Crystal record: Li4MnO4 (Cmcm)

The starting structure is that of Li4GeO4 (Cmcm), with Ge replaced by Mn.

VASP relaxed the atoms and the lattice in PBE+U, with PBE PAW potentials (Li_sv, O, Mn_pv), a 520 eV cutoff, Gaussian smearing of 0.05 eV, U = 3.9 eV on Mn d and 4×4×4 k-points along the computed cell's own vectors. r2SCAN was run once at that geometry, with no U, from the same starting spins. The spins are collinear and spin–orbit coupling is left out, so no moment has an orbital part. An atom's moment is the part within a sphere round it, so the atoms' moments needn't add up to the cell's. In a test, such moments on V to Ni lay typically 0.2 to 0.4 μB from measured ordered moments. In a test, a search of spin orders like the one below ended with antiparallel spins for three in four known antiferromagnets, and with parallel ones for seven in eight ferromagnets.

Computing times, on virtual CPUs of a shared server
Method | k-points | Work | Runs | Total CPU time
PBE+U (VASP) | 4×4×4 | 1 cell of 18 atoms, relaxed | 4 | 19 min
r2SCAN (VASP) | 4×4×4 | 1 cell of 18 atoms, fixed geometry | 1 | 14 min
A total includes any relaxation, mostly from another method's geometry, and further runs for band edges, spin states, other properties or references, whose cells and meshes can differ.

The PBE+U formation energy is against the pure elements, each relaxed by the same method but with no U on Mn. It includes the fitted corrections of Wang et al. (2021) that the Materials Project uses: −0.687 eV for each O and −1.668 eV for each Mn. In a test on known compounds, such values lay typically 0.05 eV per atom from measured enthalpies, and over 0.18 in one case of ten. It doesn't show whether the crystal is stable against other compounds.

The crystal is orthorhombic, Cmcm (No. 63), with a = 8.161 Å, b = 7.178 Å, c = 6.092 Å. These and the sites are of the conventional cell, and the computed one has 18 atoms.

Element | Site | Position | Spin moment in PBE+U (μB) | Spin moment in r2SCAN (μB)
Li | 8g | 0.3482, 0.2206, 1/4 | 0.00 | 0.00
Li | 8e | 0.1579, 0, 0 | 0.00 | 0.00
O | 8g | 0.2073, 0.4491, 1/4 | 0.01 | 0.06
O | 8f | 0, 0.2102, 0.0034 | −0.05 | 0.00
Mn | 4c | 0, 0.3464, 1/4 | 2.98 | 2.72

Net spin moment of the 18-atom cell: PBE+U gives 6.00 μB, r2SCAN gives 6.00 μB
Formation energy: PBE+U gives −2.051 eV/atom
Volume: PBE+U gives 9.91 Å³ per atom

In PBE+U the state given has parallel spins, and a gap at the computed k-points. Its spins started with sizes of 5 μB on Mn. The crystal was first relaxed from a start with parallel spins, and one other pattern of signs was then tried at that geometry. The first state is the one given. The other had antiparallel spins that cancel, and lay 16 meV per atom of Mn above it. An order that wasn't tried may lie lower. The relaxation kept the symmetry of the atoms and their starting spins. Any distortions of under 0.02 Å were then averaged out.